Relaxed structures: BaTiO3

In BaTiO3, every Ba atom was replaced by Ca, Sr or Pb. Each began in the structure of BaTiO3, and the atoms and the lattice relaxed within its symmetry.

SrTiO3 (P4mm), held on the lattice of BaTiO3, relaxed in PBEsol (VASP):
{"group": "P4mm", "cell": {"a": 3.968, "c": 4.07}, "sites": [["O", "1a", 0, 0, 0.5481], ["O", "2c", 0, 0.5, 0.0515], ["Sr", "1b", 0.5, 0.5, 0.609], ["Ti", "1a", 0, 0, 0.0999]]}
